Relaxed structures: SnPS3

Biaxial strain was applied to SnPS3 in the (001) plane. Positive strain is tensile. The atoms and the rest of the lattice relaxed, so that the only stress is the imposed one.

SnPS3 (P21/c), relaxed in PBE (VASP):
{"group": "P2_1/c", "cell": {"a": 6.626, "b": 7.705, "c": 11.443, "beta": 123.79}, "sites": [["P", "4e", 0.3727, 0.1043, 0.429], ["S", "4e", 0.1385, 0.5032, 0.7372], ["S", "4e", 0.2049, 0.1852, 0.5258], ["S", "4e", 0.4112, 0.7028, 0.5636], ["Sn", "4e", 0.2579, 0.6379, 0.2199]]}

SnPS3 (P21/c), -0.75% biaxial strain in the (001) plane, relaxed in PBE (VASP):
{"group": "P2_1/c", "cell": {"a": 6.576, "b": 7.647, "c": 11.495, "beta": 123.5}, "sites": [["P", "4e", 0.3733, 0.1054, 0.4299], ["S", "4e", 0.1399, 0.5021, 0.7393], ["S", "4e", 0.2024, 0.187, 0.5255], ["S", "4e", 0.4088, 0.7005, 0.5625], ["Sn", "4e", 0.2583, 0.635, 0.2186]]}

SnPS3 (P21/c), +0.75% biaxial strain in the (001) plane, relaxed in PBE (VASP):
{"group": "P2_1/c", "cell": {"a": 6.676, "b": 7.763, "c": 11.403, "beta": 124.13}, "sites": [["P", "4e", 0.3722, 0.1031, 0.4281], ["S", "4e", 0.1374, 0.5042, 0.7351], ["S", "4e", 0.2074, 0.1835, 0.5259], ["S", "4e", 0.4133, 0.705, 0.5645], ["Sn", "4e", 0.2584, 0.6414, 0.221]]}

SnPS3 (P21/c), +1.5% biaxial strain in the (001) plane, relaxed in PBE (VASP):
{"group": "P2_1/c", "cell": {"a": 6.725, "b": 7.82, "c": 11.371, "beta": 124.58}, "sites": [["P", "4e", 0.3719, 0.1023, 0.4273], ["S", "4e", 0.1366, 0.5045, 0.7326], ["S", "4e", 0.2101, 0.182, 0.5257], ["S", "4e", 0.4146, 0.7068, 0.5649], ["Sn", "4e", 0.2613, 0.6478, 0.2236]]}

SnPS3 (P21/c), +1.5% biaxial strain in the (001) plane, other dimensions held, relaxed in PBE (VASP):
{"group": "P2_1/c", "cell": {"a": 6.726, "b": 7.82, "c": 11.497, "beta": 124.19}, "sites": [["P", "4e", 0.3733, 0.1022, 0.4275], ["S", "4e", 0.1415, 0.5046, 0.7355], ["S", "4e", 0.2074, 0.183, 0.5227], ["S", "4e", 0.4132, 0.7071, 0.565], ["Sn", "4e", 0.2581, 0.6475, 0.2201]]}
